Relaxed structures: WC

Superlattices of WC and MoC were built with (11-20) interfaces. Each has n planes of W and then n of Mo, and n was varied. Each stands free: its atoms and lattice relaxed, so the two kinds of layer share one in-plane lattice. The two pure crystals are given unstrained, in the same structure.

MoWC2 (Pmm2), 1 + 1 superlattice, relaxed in PBEsol:
{"group": "Pmm2", "cell": {"a": 2.818, "b": 2.896, "c": 5.013}, "sites": [["C", "1c", 0.5, 0, 0.6654], ["C", "1d", 0.5, 0.5, 0.1677], ["Mo", "1a", 0, 0, 0.0006], ["W", "1b", 0, 0.5, 0.4996]]}

MoWC2 (Pmm2), 1 + 1 superlattice, relaxed in r2SCAN:
{"group": "Pmm2", "cell": {"a": 2.828, "b": 2.912, "c": 5.042}, "sites": [["C", "1c", 0.5, 0, 0.6647], ["C", "1d", 0.5, 0.5, 0.1685], ["Mo", "1a", 0, 0, 0.0007], ["W", "1b", 0, 0.5, 0.4995]]}

MoWC2 (Pmc21), 2 + 2 superlattice, relaxed in PBEsol:
{"group": "Pmc2_1", "cell": {"a": 2.818, "b": 5.791, "c": 5.013}, "sites": [["C", "2b", 0.5, 0.1241, 0.3327], ["C", "2b", 0.5, 0.3742, 0.834], ["Mo", "2a", 0, 0.3753, 0.5003], ["W", "2a", 0, 0.1253, 0.9997]]}

MoWC2 (Pmc21), 2 + 2 superlattice, relaxed in r2SCAN:
{"group": "Pmc2_1", "cell": {"a": 2.828, "b": 5.823, "c": 5.042}, "sites": [["C", "2b", 0.5, 0.1235, 0.3322], ["C", "2b", 0.5, 0.3736, 0.8344], ["Mo", "2a", 0, 0.3753, 0.5005], ["W", "2a", 0, 0.1252, 0.9996]]}
